Tetragonal Li8In from first principles

This crystal was derived from Au8Ag (I4/mmm) by replacing Au by Li, then replacing Ag by In.

How was it computed?
Structure relaxed by r2SCAN in the program VASP. Relaxed separately: PBEsol (VASP) and the machine-learned potential PET-OMat-S.

Computing times, on virtual CPUs of a shared Intel Xeon server
Method | k-points | One run
r2SCAN (VASP) | 8×8×8 | not given
PBEsol (VASP) | 8×8×8 | not given
SCAN (GPAW) | 8×8×8 | 12 min on 2 CPUs
PET-OMat-S | n/a | under 1 s on 1 CPU
One run is the wall time to compute the 9-atom cell from scratch, at fixed geometry with those k-points, plus any analysis of its bands, orbitals and charges, which differs between methods.

Optical values are for the mean permittivity over polarisations, from direct transitions, broadened by 0.1 eV or more, and lack excitons, local fields and phonons. They have a k-mesh of their own (12×12×12), which can leave them a few per cent off. Free electrons have Gaussian fillings of 0.2 eV here, and an assumed damping of 0.1 eV. In tests on known metals, the reflectance of orange or red light was typically 5 points off, but up to 30 in coloured ones such as copper and gold. A good reflector's index mostly follows from the damping, and can be several times off. In tests on known crystals, the index and extinction at 193 nm were typically 0.1 off, and at times 0.6. The density of states is a broadened average over interpolated bands, and can be 20% or more from the value at the Fermi level itself. A review of the runs doubts the density of states from AM05 (SIESTA), PBEsol (VASP), r2SCAN (VASP) and SCAN (GPAW), as the k-mesh, or the interpolation on it, may be too coarse.

Where are the atoms?
data_Li8In
_symmetry_space_group_name_H-M 'I4/mmm'
_symmetry_Int_Tables_number 139
_cell_length_a 9.078
_cell_length_b 9.078
_cell_length_c 4.239
_cell_angle_alpha 90
_cell_angle_beta 90
_cell_angle_gamma 90
loop_
_atom_site_label
_atom_site_fract_x
_atom_site_fract_y
_atom_site_fract_z
In1 0 0 0
Li1 0.3385 0.3385 0
Li2 0 0.3272 0

What does the calculation predict?
Property | r2SCAN | PBEsol | PET-OMat-S
Formation energy (eV/atom) | −0.136 | −0.116 | −0.118
Volume per atom (Å³) | 19.41 | 18.97 | 19.15
Reflectance at 589 nm (%) | 81.8 | 79.6 | n/a
Refractive index at 589 nm | 0.63 | 0.65 | n/a
Extinction coefficient at 193 nm | 1.14 | 1.09 | n/a
Bulk modulus (GPa) | n/a | n/a | 17
Density of states at E_F (states/eV per atom) | 0.37 | 0.40 | n/a
Highest phonon at Γ (cm⁻¹) | n/a | n/a | 328

It has no band gap in r2SCAN, and the states at the Fermi level are mainly In p, Li p and Li s. With 11×11×11 k-points in place of 8×8×8, r2SCAN gives a density of states at E_F of 0.41 states/eV per atom.

What is known of its stability?
At 0 K, local-orbital AM05 in the program SIESTA finds no imaginary vibration at the zone centre, though PET-OMat-S finds a vibration that is very soft or unstable.